Relaxed structures: K3ScTa2O9

In K3ScTa2O9, one Ta atom in 6 was replaced by Zr or W. All runs used one cell of 45 atoms, in which the atoms and the lattice relaxed.

K3ScTa2O9 (P-3m1), relaxed in PBEsol:
{"group": "P-3m1", "cell": {"a": 5.717, "c": 7.017}, "sites": [["K", "1a", 0, 0, 0], ["K", "2d", "1/3", "2/3", 0.6647], ["O", "3e", 0, 0.5, 0], ["O", "6i", 0.1711, 0.3422, 0.3251], ["Sc", "1b", 0, 0, 0.5], ["Ta", "2d", "1/3", "2/3", 0.1707]]}

K3ScTa2O9 (P-3m1), relaxed in r2SCAN+SOC:
{"group": "P-3m1", "cell": {"a": 5.73, "c": 7.033}, "sites": [["K", "1a", 0, 0, 0], ["K", "2d", "1/3", "2/3", 0.6648], ["O", "3e", 0, 0.5, 0], ["O", "6i", 0.1716, 0.3431, 0.3246], ["Sc", "1b", 0, 0, 0.5], ["Ta", "2d", "1/3", "2/3", 0.1709]]}

Zr substituting for Ta in K3ScTa2O9 (P-3m1), 1 in 6, relaxed in r2SCAN:
{"group": "R3", "cell": {"a": 9.981, "c": 21.205}, "sites": [["K", "3a", 0, 0, 0.221], ["K", "3a", 0, 0, 0.5546], ["K", "3a", 0, 0, 0.8882], ["K", "9b", 0.0003, 0.3339, 0.7783], ["K", "9b", 0.0007, 0.6669, 0.6668], ["O", "9b", 0.0002, 0.1753, 0.9991], ["O", "9b", 0.0008, 0.8394, 0.4412], ["O", "9b", 0.0017, 0.4933, 0.2249], ["O", "9b", 0.0025, 0.1662, 0.3329], ["O", "9b", 0.1609, 0.1603, 0.7747], ["O", "9b", 0.1612, 0.3342, 0.8917], ["O", "9b", 0.1651, 0.6667, 0.7779], ["O", "9b", 0.1654, 0.3342, 0.2254], ["O", "9b", 0.1668, 0.0027, 0.6662], ["Sc", "9b", 0.0019, 0.6682, 0.5004], ["Ta", "3a", 0, 0, 0.3898], ["Ta", "3a", 0, 0, 0.7231], ["Ta", "9b", 0.0004, 0.335, 0.9428], ["Zr", "3a", 0, 0, 0.0561]]}

Zr substituting for Ta in K3ScTa2O9 (P-3m1), 1 in 6, relaxed in PBEsol:
{"group": "R3", "cell": {"a": 9.953, "c": 21.147}, "sites": [["K", "3a", 0, 0, 0.2209], ["K", "3a", 0, 0, 0.5546], ["K", "3a", 0, 0, 0.8882], ["K", "9b", 0.0003, 0.3329, 0.1117], ["K", "9b", 0.0009, 0.667, 0.6668], ["O", "9b", 0.0003, 0.1751, 0.9992], ["O", "9b", 0.0008, 0.8389, 0.4414], ["O", "9b", 0.0017, 0.4937, 0.2248], ["O", "9b", 0.0025, 0.1662, 0.3329], ["O", "9b", 0.1614, 0.1607, 0.7749], ["O", "9b", 0.1617, 0.3342, 0.8915], ["O", "9b", 0.165, 0.6667, 0.7779], ["O", "9b", 0.1659, 0.3341, 0.2253], ["O", "9b", 0.1668, 0.0027, 0.6662], ["Sc", "9b", 0.0019, 0.6681, 0.5003], ["Ta", "3a", 0, 0, 0.3898], ["Ta", "3a", 0, 0, 0.723], ["Ta", "9b", 0.0005, 0.3353, 0.9429], ["Zr", "3a", 0, 0, 0.0562]]}

Zr substituting for Ta in K3ScTa2O9 (P-3m1), 1 in 6, relaxed in r2SCAN+SOC:
{"group": "R3", "cell": {"a": 9.979, "c": 21.2}, "sites": [["K", "3a", 0, 0, 0.2211], ["K", "3a", 0, 0, 0.5546], ["K", "3a", 0, 0, 0.8882], ["K", "9b", 0.0003, 0.3339, 0.7783], ["K", "9b", 0.0007, 0.6669, 0.6668], ["O", "9b", 0.0002, 0.1754, 0.9991], ["O", "9b", 0.0008, 0.8394, 0.4412], ["O", "9b", 0.0018, 0.4933, 0.2249], ["O", "9b", 0.0025, 0.1662, 0.3329], ["O", "9b", 0.1609, 0.1602, 0.7747], ["O", "9b", 0.1612, 0.3342, 0.8917], ["O", "9b", 0.165, 0.6667, 0.7779], ["O", "9b", 0.1654, 0.3342, 0.2254], ["O", "9b", 0.1668, 0.0027, 0.6662], ["Sc", "9b", 0.0019, 0.6682, 0.5003], ["Ta", "3a", 0, 0, 0.3898], ["Ta", "3a", 0, 0, 0.7231], ["Ta", "9b", 0.0004, 0.3351, 0.9428], ["Zr", "3a", 0, 0, 0.0561]]}

W substituting for Ta in K3ScTa2O9 (P-3m1), 1 in 6, relaxed in r2SCAN:
{"group": "R3", "cell": {"a": 9.901, "c": 21.051}, "sites": [["K", "3a", 0, 0, 0.222], ["K", "3a", 0, 0, 0.5551], ["K", "3a", 0, 0, 0.8886], ["K", "9b", 0.0002, 0.3335, 0.1116], ["K", "9b", 0.0004, 0.6667, 0.0001], ["O", "9b", 0.0001, 0.1616, 0.3341], ["O", "9b", 0.0001, 0.4957, 0.8917], ["O", "9b", 0.0003, 0.8378, 0.1083], ["O", "9b", 0.0007, 0.4946, 0.2249], ["O", "9b", 0.0012, 0.1681, 0.0002], ["O", "9b", 0.1573, 0.1573, 0.4394], ["O", "9b", 0.1625, 0.1622, 0.7751], ["O", "9b", 0.1629, 0.3342, 0.8919], ["O", "9b", 0.1666, 0.4986, 0.3335], ["Sc", "9b", 0.0016, 0.668, 0.8338], ["Ta", "3a", 0, 0, 0.0572], ["Ta", "3a", 0, 0, 0.7242], ["Ta", "9b", 0.0004, 0.3328, 0.6095], ["W", "3a", 0, 0, 0.3905]]}

W substituting for Ta in K3ScTa2O9 (P-3m1), 1 in 6, relaxed in PBEsol:
{"group": "R3", "cell": {"a": 9.876, "c": 21.0}, "sites": [["K", "3a", 0, 0, 0.2219], ["K", "3a", 0, 0, 0.5551], ["K", "3a", 0, 0, 0.8885], ["K", "9b", 0.0001, 0.3333, 0.1117], ["K", "9b", 0.0002, 0.6667, 0], ["O", "9b", 0.0001, 0.1616, 0.3341], ["O", "9b", 0.0003, 0.4963, 0.8916], ["O", "9b", 0.0004, 0.8373, 0.1085], ["O", "9b", 0.0007, 0.4949, 0.2247], ["O", "9b", 0.0013, 0.1681, 0.0002], ["O", "9b", 0.1579, 0.1579, 0.4396], ["O", "9b", 0.163, 0.1626, 0.7752], ["O", "9b", 0.1636, 0.3343, 0.8918], ["O", "9b", 0.1666, 0.4985, 0.3336], ["Sc", "9b", 0.0013, 0.6677, 0.8337], ["Ta", "3a", 0, 0, 0.0571], ["Ta", "3a", 0, 0, 0.7241], ["Ta", "9b", 0.0002, 0.3329, 0.6096], ["W", "3a", 0, 0, 0.3903]]}

W substituting for Ta in K3ScTa2O9 (P-3m1), 1 in 6, relaxed in r2SCAN+SOC:
{"group": "R3", "cell": {"a": 9.898, "c": 21.045}, "sites": [["K", "3a", 0, 0, 0.222], ["K", "3a", 0, 0, 0.5551], ["K", "3a", 0, 0, 0.8886], ["K", "9b", 0.0002, 0.3335, 0.1116], ["K", "9b", 0.0004, 0.6667, 0.0001], ["O", "9b", 0.0001, 0.1615, 0.3341], ["O", "9b", 0.0002, 0.4957, 0.8917], ["O", "9b", 0.0003, 0.8378, 0.1083], ["O", "9b", 0.0007, 0.4946, 0.2249], ["O", "9b", 0.0012, 0.1681, 0.0002], ["O", "9b", 0.1573, 0.1573, 0.4394], ["O", "9b", 0.1625, 0.1622, 0.775], ["O", "9b", 0.1629, 0.3342, 0.8919], ["O", "9b", 0.1666, 0.4986, 0.3335], ["Sc", "9b", 0.0015, 0.6679, 0.8337], ["Ta", "3a", 0, 0, 0.0572], ["Ta", "3a", 0, 0, 0.7242], ["Ta", "9b", 0.0004, 0.3328, 0.6095], ["W", "3a", 0, 0, 0.3906]]}
